Monoclinic NbV3S8 from first principles

This crystal was modelled from NbV3O8 (C2/m; itself made from VO2 by substitution) by replacing O by S.

Method
The geometry is from PBEsol (VASP, 520 eV cutoff) under symmetry constraints. Single-point runs followed with the hybrid HSEsol (our DFT code) and LDA (our DFT code). Values from r2SCAN (our DFT code) follow a separate relaxation.

Computing times, on virtual CPUs of a shared Intel Xeon (Granite Rapids) server
Method | k-points | One run
PBEsol (VASP) | 5×5×6 | not given
LDA (our DFT code) | 5×5×6 | 2.9 min on 1 CPU
r2SCAN (our DFT code) | 5×5×6 | 70 s on 6 CPUs
HSEsol (our DFT code) | 3×3×3 | 5.3 min on 2 CPUs
One run is the wall time to compute the 12-atom cell from scratch, at fixed geometry with those k-points, plus any analysis of its bands, orbitals and charges, which differs between methods.

The formation energy's elemental references include the S8 molecule. The density of states is a broadened average over interpolated bands, and can be 20% or more from the value at the Fermi level itself. Bulk NbV3S8 was computed with parallel spins. At its relaxed geometry under PBEsol, one antiparallel start ends about 30 meV per magnetic atom higher, and no other order was tried.

Structure
Monoclinic, C2/m (No. 12), with a = 10.366 Å, b = 6.380 Å, c = 5.955 Å, β = 90.2°
S 8j (0.1438, 0.242, 0.348), 4i (0.1111, 0, 0.850), 4i (0.3911, 0, 0.138)
V 4e (1/4, 1/4, 0), 2c (0, 0, 1/2)
Nb 2d (0, 1/2, 1/2)

Properties
Property | Method and value
Formation energy (eV/atom) | PBEsol gives −0.880
Spin moment per atom (μB) | PBEsol gives 0.24, HSEsol gives 0.32, r2SCAN gives 0.33, LDA gives 0.16
Volume per atom (Å³) | PBEsol gives 16.41
Density of states within 0.4 eV of E_F (states/eV per atom) | PBEsol gives 0.60, r2SCAN gives 0.40, LDA gives 0.71

It has no band gap in PBEsol, and the states at the Fermi level are mainly V d.